Relaxed structures: Cr2RhN

One point defect at a time was put into Cr2RhN: N vacancy; Cr vacancy; Rh vacancy. The perfect cell has 36 atoms. Its lattice was held, and the atoms relaxed.

Cr2RhN (P-6m2), relaxed in r2SCAN:
{"group": "P-6m2", "cell": {"a": 2.664, "c": 6.726}, "sites": [["Cr", "2g", 0, 0, 0.3148], ["N", "1d", "1/3", "2/3", 0.5], ["Rh", "1e", "2/3", "1/3", 0]]}

Cr2RhN (P-6m2), relaxed in PBEsol:
{"group": "P-6m2", "cell": {"a": 2.649, "c": 6.7}, "sites": [["Cr", "2i", "2/3", "1/3", 0.3146], ["N", "1b", 0, 0, 0.5], ["Rh", "1c", "1/3", "2/3", 0]]}

Cr2RhN (P-6m2), relaxed in r2SCAN+rVV10:
{"group": "P-6m2", "cell": {"a": 2.657, "c": 6.712}, "sites": [["Cr", "2i", "2/3", "1/3", 0.1856], ["N", "1a", 0, 0, 0], ["Rh", "1d", "1/3", "2/3", 0.5]]}

A neutral N vacancy in Cr2RhN (P-6m2), 36-atom cell, relaxed in r2SCAN:
{"group": "R3m", "cell": {"a": 7.993, "c": 20.178}, "sites": [["Cr", "9b", 0.2199, 0.4398, 0.8807], ["Cr", "9b", 0.2204, 0.4407, 0.3395], ["Cr", "9b", 0.2213, 0.4425, 0.2161], ["Cr", "9b", 0.2217, 0.4434, 0.6728], ["Cr", "9b", 0.2219, 0.4439, 0.0078], ["Cr", "9b", 0.2221, 0.4442, 0.5497], ["N", "3a", 0, 0, 0.6115], ["N", "3a", 0, 0, 0.9445], ["N", "18c", 0.0059, 0.3379, 0.9444], ["Rh", "9b", 0.1107, 0.2214, 0.7782], ["Rh", "9b", 0.1109, 0.2217, 0.1107], ["Rh", "9b", 0.1109, 0.2219, 0.4445]]}

A neutral N vacancy in Cr2RhN (P-6m2), 36-atom cell, relaxed in PBEsol:
{"group": "R3m", "cell": {"a": 7.948, "c": 20.1}, "sites": [["Cr", "9b", 0.2201, 0.4401, 0.8808], ["Cr", "9b", 0.2207, 0.4414, 0.3395], ["Cr", "9b", 0.2212, 0.4425, 0.008], ["Cr", "9b", 0.2213, 0.4426, 0.216], ["Cr", "9b", 0.2217, 0.4435, 0.6728], ["Cr", "9b", 0.222, 0.444, 0.5496], ["N", "3a", 0, 0, 0.6114], ["N", "3a", 0, 0, 0.9445], ["N", "18c", 0.0058, 0.3378, 0.9444], ["Rh", "9b", 0.1107, 0.2213, 0.7781], ["Rh", "9b", 0.1108, 0.2215, 0.1108], ["Rh", "9b", 0.1109, 0.2218, 0.4443]]}

A neutral N vacancy in Cr2RhN (P-6m2), 36-atom cell, relaxed in r2SCAN+rVV10:
{"group": "R3m", "cell": {"a": 7.972, "c": 20.137}, "sites": [["Cr", "9b", 0.1077, 0.5538, 0.9937], ["Cr", "9b", 0.1077, 0.5539, 0.4526], ["Cr", "9b", 0.1093, 0.5547, 0.1174], ["Cr", "9b", 0.11, 0.555, 0.6604], ["Cr", "9b", 0.1108, 0.5554, 0.7837], ["Cr", "9b", 0.1109, 0.2217, 0.6589], ["N", "3a", 0, 0, 0.0555], ["N", "3a", 0, 0, 0.3885], ["N", "18c", 0.0013, 0.3288, 0.7222], ["Rh", "9b", 0.2215, 0.1108, 0.2218], ["Rh", "9b", 0.2218, 0.1109, 0.8894], ["Rh", "9b", 0.2219, 0.111, 0.5555]]}

A neutral Cr vacancy in Cr2RhN (P-6m2), 36-atom cell, relaxed in r2SCAN:
{"group": "R3m", "cell": {"a": 7.993, "c": 20.178}, "sites": [["Cr", "3a", 0, 0, 0.2215], ["Cr", "3a", 0, 0, 0.4385], ["Cr", "3a", 0, 0, 0.5629], ["Cr", "3a", 0, 0, 0.771], ["Cr", "3a", 0, 0, 0.8939], ["Cr", "18c", 0.0001, 0.3345, 0.5618], ["Cr", "18c", 0.0044, 0.3375, 0.1049], ["N", "9b", 0.1081, 0.5541, 0.8344], ["N", "9b", 0.1101, 0.5551, 0.4991], ["N", "9b", 0.111, 0.2221, 0.5007], ["Rh", "9b", 0.2194, 0.1097, 0.0012], ["Rh", "9b", 0.2219, 0.111, 0.6674], ["Rh", "9b", 0.222, 0.444, 0.9996]]}

A neutral Cr vacancy in Cr2RhN (P-6m2), 36-atom cell, relaxed in PBEsol:
{"group": "R3m", "cell": {"a": 7.948, "c": 20.1}, "sites": [["Cr", "3a", 0, 0, 0.2224], ["Cr", "3a", 0, 0, 0.4385], ["Cr", "3a", 0, 0, 0.5628], ["Cr", "3a", 0, 0, 0.7712], ["Cr", "3a", 0, 0, 0.8944], ["Cr", "18c", 0.0003, 0.3303, 0.4381], ["Cr", "18c", 0.0007, 0.3337, 0.8951], ["N", "9b", 0.1089, 0.5544, 0.8341], ["N", "9b", 0.1102, 0.5551, 0.4993], ["N", "9b", 0.111, 0.2219, 0.5006], ["Rh", "9b", 0.2196, 0.1098, 0.0012], ["Rh", "9b", 0.2219, 0.1109, 0.6674], ["Rh", "9b", 0.222, 0.444, 0.9997]]}

A neutral Cr vacancy in Cr2RhN (P-6m2), 36-atom cell, relaxed in r2SCAN+rVV10:
{"group": "R3m", "cell": {"a": 7.972, "c": 20.137}, "sites": [["Cr", "3a", 0, 0, 0.1059], ["Cr", "3a", 0, 0, 0.229], ["Cr", "3a", 0, 0, 0.4371], ["Cr", "3a", 0, 0, 0.5616], ["Cr", "3a", 0, 0, 0.7781], ["Cr", "18c", 0.0004, 0.3296, 0.5619], ["Cr", "18c", 0.001, 0.3334, 0.7714], ["N", "9b", 0.221, 0.442, 0.4991], ["N", "9b", 0.2217, 0.4435, 0.8342], ["N", "9b", 0.2221, 0.111, 0.4994], ["Rh", "9b", 0.1097, 0.2193, 0.9986], ["Rh", "9b", 0.1107, 0.5554, 0.3337], ["Rh", "9b", 0.111, 0.2219, 0.3326]]}

A neutral Rh vacancy in Cr2RhN (P-6m2), 36-atom cell, relaxed in r2SCAN:
{"group": "R3m", "cell": {"a": 7.993, "c": 20.178}, "sites": [["Cr", "9b", 0.1053, 0.5526, 0.4512], ["Cr", "9b", 0.1055, 0.5527, 0.6602], ["Cr", "9b", 0.11, 0.2199, 0.1173], ["Cr", "9b", 0.1101, 0.555, 0.9937], ["Cr", "9b", 0.1102, 0.5551, 0.1172], ["Cr", "9b", 0.1105, 0.2209, 0.6605], ["N", "9b", 0.2214, 0.1107, 0.723], ["N", "9b", 0.2217, 0.4434, 0.0549], ["N", "9b", 0.2219, 0.4439, 0.7221], ["Rh", "3a", 0, 0, 0.2222], ["Rh", "3a", 0, 0, 0.5556], ["Rh", "18c", 0.0029, 0.3358, 0.5555]]}

A neutral Rh vacancy in Cr2RhN (P-6m2), 36-atom cell, relaxed in PBEsol:
{"group": "R3m", "cell": {"a": 7.948, "c": 20.1}, "sites": [["Cr", "9b", 0.1066, 0.5533, 0.4511], ["Cr", "9b", 0.1068, 0.5534, 0.6603], ["Cr", "9b", 0.1101, 0.2202, 0.1174], ["Cr", "9b", 0.1103, 0.5551, 0.1173], ["Cr", "9b", 0.1105, 0.5552, 0.9937], ["Cr", "9b", 0.1107, 0.2214, 0.6603], ["N", "9b", 0.2213, 0.1106, 0.7229], ["N", "9b", 0.2216, 0.4432, 0.0549], ["N", "9b", 0.222, 0.444, 0.7222], ["Rh", "3a", 0, 0, 0.2222], ["Rh", "3a", 0, 0, 0.5557], ["Rh", "18c", 0.0027, 0.3355, 0.5555]]}

A neutral Rh vacancy in Cr2RhN (P-6m2), 36-atom cell, relaxed in r2SCAN+rVV10:
{"group": "R3m", "cell": {"a": 7.972, "c": 20.137}, "sites": [["Cr", "9b", 0.2196, 0.4393, 0.5486], ["Cr", "9b", 0.2198, 0.4396, 0.34], ["Cr", "9b", 0.2201, 0.1101, 0.5493], ["Cr", "9b", 0.221, 0.1105, 0.0063], ["Cr", "9b", 0.2217, 0.4434, 0.0064], ["Cr", "9b", 0.2219, 0.4437, 0.8827], ["N", "9b", 0.11, 0.555, 0.9451], ["N", "9b", 0.1105, 0.5553, 0.2779], ["N", "9b", 0.1107, 0.2214, 0.9437], ["Rh", "3a", 0, 0, 0.111], ["Rh", "3a", 0, 0, 0.4444], ["Rh", "18c", 0.0005, 0.3308, 0.7778]]}
